Crystal record: Na2SrI4 (C2/m)

This crystal was built from Li2CaI4 (C2/m) by replacing Ca by Sr, then replacing Li by Na.

Method
r2SCAN: meta-GGA DFT (our DFT code), gave the structure
HSE06: hybrid DFT (our DFT code), at the r2SCAN geometry
PBEsol: plane-wave DFT (our DFT code), relaxed for itself

Computing times, on virtual CPUs of a shared AMD EPYC server
Method | k-points | One run
r2SCAN (our DFT code) | 5×5×3 | 44 s on 1 CPU
PBEsol (our DFT code) | 5×5×3 | 44 s on 1 CPU
SCAN (VASP) | 5×5×3 | not given
MS1 (VASP) | 5×5×3 | not given
DD-r2SCANH (VASP) | 3×3×2 | not given
HSE06 (our DFT code) | 3×3×2 | 36 s on 1 CPU
One run is the wall time to compute the 7-atom cell from scratch, at fixed geometry with those k-points, plus any analysis of its bands, orbitals and charges, which differs between methods. One run of DD-r2SCANH (VASP) leaves out the run for its permittivity. Semilocal runs correct the energies, forces and stresses of HSE06 (our DFT code) for a coarse k-mesh, and a single run's time leaves them out.

An atom moved by 0.8 Å as the cell relaxed, so its bonds may not be those that it was built with. The cell's proportions changed by 26% as it relaxed. Spin-orbit coupling is left out of the properties listed below, though the crystal holds I. The formation energy's elemental references include the I2 molecule. The HSE06 k-mesh is coarse, which can put its gap about 0.05 eV off.

Structure
The crystal is monoclinic (C2/m). Its primitive cell in fractional coordinates:
a, b, c = 8.717, 8.717, 7.92 Å; α, β, γ = 114.03°, 114.03°, 31.51°
Na 0.2747 0.2747 0.3035
Na 0.7253 0.7253 0.6965
Sr 0 0 0
I 0.1224 0.1224 0.4456
I 0.8776 0.8776 0.5544
I 0.3641 0.3641 0.015
I 0.6359 0.6359 0.985

Properties
Property | Method and value
Band gap (eV) | r2SCAN gives 4.19, HSE06 gives 4.66, PBEsol gives 3.55
Formation energy (eV/atom) | r2SCAN gives −1.793, PBEsol gives −1.600
Volume per atom (Å³) | r2SCAN gives 40.71, PBEsol gives 39.18
Mean static permittivity | r2SCAN gives 6.2, PBEsol gives 6.6
Bulk modulus (GPa) | PBEsol gives 12

In r2SCAN the gap is indirect; the valence edge is mainly I p; the conduction edge is mainly Sr d. The hybrid DD-r2SCANH in the program VASP disagrees on the band gap, giving 6.09 eV. Local-orbital PBEsol in the program CP2K has no result, as its relaxation didn't settle in 14 steps.

Stability
At 0 K, r2SCAN finds no imaginary vibration at the zone centre.